Relaxed structures from a DFT study of 2H-MoSe2 (P63/mmc) with P on 6.25% of the Se sites (2.0×10²¹ cm⁻³); bulk layered crystal, periodic array of neutral dopants, at the undoped r2SCAN+rVV10 lattice

They can include metastable forms, forms that only their symmetry keeps from distorting, and reference structures, such as a clean host or a free molecule. Many lattices were held, and may come from another functional.

A doped cell at another concentration (24 Mo, 1 P and 47 Se atoms), relaxed in r2SCAN+rVV10 on the undoped crystal's lattice:
72
Lattice="9.916 -5.725 0 0 -11.45 0 0 0 -13.0926" pbc="T T T"
Se 6.612 -13.363 -11.465
Se 1.653 -10.5 -11.466
Se 4.957 -10.5 -11.466
Se 8.264 -10.501 -11.466
Se 0 -7.637 -11.466
Se 3.305 -7.638 -11.465
Se 6.612 -7.637 -11.466
Se 1.653 -4.776 -11.466
Se 4.959 -4.774 -11.466
Se 8.263 -4.775 -11.466
Se 0 -1.912 -11.465
Se 3.304 -1.912 -11.466
Mo 4.958 -12.409 -9.805
Mo 8.265 -12.409 -9.803
Mo 0 -9.546 -9.806
Mo 3.304 -9.547 -9.803
Mo 6.611 -9.546 -9.806
Mo 1.651 -6.685 -9.803
Mo 4.958 -6.684 -9.805
Mo 8.264 -6.681 -9.803
Mo 0 -3.821 -9.805
Mo 3.306 -3.821 -9.805
Mo 6.613 -3.822 -9.803
Mo 1.653 -0.956 -9.803
Se 8.269 -16.222 -8.141
Se 6.611 -13.363 -8.146
Se 1.647 -10.497 -8.141
Se 4.958 -10.5 -8.147
Se 8.263 -10.5 -8.147
Se 0 -7.644 -8.141
Se 3.305 -7.638 -8.146
Se 6.611 -7.638 -8.147
Se 1.653 -4.775 -8.147
Se 4.958 -4.775 -8.147
Se 0 -1.912 -8.146
Se 3.305 -1.913 -8.147
Se 6.627 -15.256 -4.941
Se 1.641 -12.385 -4.941
Se 4.948 -12.391 -4.946
Se 8.268 -12.413 -4.942
Se 3.289 -9.531 -4.942
Se 6.611 -9.534 -4.944
Se 1.648 -6.688 -4.942
Se 4.969 -6.666 -4.946
Se 8.275 -6.659 -4.941
Se 0 -3.821 -4.946
Se 3.306 -3.809 -4.944
P 0 -9.534 -4.794
Mo 8.288 -16.2 -3.28
Mo 3.3 -13.349 -3.288
Mo 6.6 -13.344 -3.29
Mo 1.629 -10.474 -3.281
Mo 4.953 -10.485 -3.288
Mo 8.262 -10.494 -3.288
Mo 0 -7.652 -3.282
Mo 3.317 -7.619 -3.291
Mo 6.616 -7.624 -3.287
Mo 1.654 -4.768 -3.289
Mo 4.963 -4.76 -3.288
Mo 0 -1.914 -3.29
Se 6.609 -15.249 -1.628
Se 4.95 -12.392 -1.629
Se 8.254 -12.401 -1.629
Se 0 -9.534 -1.589
Se 3.307 -9.523 -1.629
Se 6.611 -9.534 -1.633
Se 1.663 -6.675 -1.63
Se 4.966 -6.667 -1.629
Se 8.272 -6.678 -1.628
Se 0 -3.819 -1.629
Se 3.305 -3.809 -1.633
Se 1.644 -0.953 -1.629

A doped cell (Mo8PSe15), relaxed in r2SCAN+rVV10 on the undoped crystal's lattice:
{"group": "P3m1", "cell": {"a": 6.611, "c": 13.093}, "sites": [["Mo", "1a", 0, 0, 0.2564], ["Mo", "1b", "1/3", "2/3", 0.7469], ["Mo", "3d", 0.0043, 0.5021, 0.2558], ["Mo", "3d", 0.3336, 0.1668, 0.7461], ["P", "1b", "1/3", "2/3", 0.3689], ["Se", "1a", 0, 0, 0.6199], ["Se", "1a", 0, 0, 0.8732], ["Se", "1b", "1/3", "2/3", 0.1261], ["Se", "3d", 0.0017, 0.5008, 0.6197], ["Se", "3d", 0.331, 0.1655, 0.129], ["Se", "3d", 0.3343, 0.1672, 0.3819], ["Se", "3d", 0.5003, 0.0006, 0.8735]]}
